Relaxed structures: ScCdInO4

Biaxial strain was applied to ScCdInO4 in the (11-20) plane. Positive strain is tensile. Indices refer to the conventional cell of the ordered crystal (R3m). The atoms and the rest of the lattice relaxed, so that the only stress is the imposed one.

ScCdInO4 (R3m), relaxed in PBEsol (VASP):
{"group": "R3m", "cell": {"a": 3.492, "c": 27.334}, "sites": [["Cd", "3a", 0, 0, 0.7721], ["In", "3a", 0, 0, 0.2158], ["O", "3a", 0, 0, 0.1386], ["O", "3a", 0, 0, 0.2954], ["O", "3a", 0, 0, 0.6944], ["O", "3a", 0, 0, 0.893], ["Sc", "3a", 0, 0, 0.9908]]}

ScCdInO4 (R3m), -1% biaxial strain in the (11-20) plane, relaxed in PBEsol (VASP):
{"group": "Cm", "cell": {"a": 5.987, "b": 3.536, "c": 9.238, "beta": 102.48}, "sites": [["Cd", "2a", 0.2712, 0.5, 0.317], ["In", "2a", 0.2155, 0, 0.6476], ["O", "2a", 0.1418, 0, 0.4148], ["O", "2a", 0.197, 0.5, 0.0826], ["O", "2a", 0.2969, 0, 0.8869], ["O", "2a", 0.3887, 0.5, 0.6793], ["Sc", "2a", 0.489, 0.5, 0.9719]]}

ScCdInO4 (R3m), -2% biaxial strain in the (11-20) plane, relaxed in PBEsol (VASP):
{"group": "Cm", "cell": {"a": 5.927, "b": 3.584, "c": 9.145, "beta": 102.48}, "sites": [["Cd", "2a", 0.2695, 0.5, 0.3178], ["In", "2a", 0.2153, 0, 0.6479], ["O", "2a", 0.1447, 0, 0.4138], ["O", "2a", 0.1995, 0.5, 0.0821], ["O", "2a", 0.2988, 0, 0.8874], ["O", "2a", 0.3842, 0.5, 0.6796], ["Sc", "2a", 0.488, 0.5, 0.9714]]}

ScCdInO4 (R3m), -3% biaxial strain in the (11-20) plane, relaxed in PBEsol (VASP):
{"group": "Cm", "cell": {"a": 5.866, "b": 3.633, "c": 9.052, "beta": 102.48}, "sites": [["Cd", "2a", 0.2677, 0.5, 0.3189], ["In", "2a", 0.215, 0, 0.6481], ["O", "2a", 0.1479, 0, 0.4127], ["O", "2a", 0.2017, 0.5, 0.0817], ["O", "2a", 0.3011, 0, 0.8881], ["O", "2a", 0.3791, 0.5, 0.6796], ["Sc", "2a", 0.4875, 0.5, 0.9709]]}

ScCdInO4 (R3m), -3% biaxial strain in the (11-20) plane, other dimensions held, relaxed in PBEsol (VASP):
{"group": "Cm", "cell": {"a": 5.866, "b": 3.492, "c": 9.052, "beta": 102.48}, "sites": [["Cd", "2a", 0.2687, 0.5, 0.3159], ["In", "2a", 0.2155, 0, 0.647], ["O", "2a", 0.1415, 0, 0.4138], ["O", "2a", 0.197, 0.5, 0.0818], ["O", "2a", 0.2986, 0, 0.8873], ["O", "2a", 0.3885, 0.5, 0.6829], ["Sc", "2a", 0.4901, 0.5, 0.9714]]}
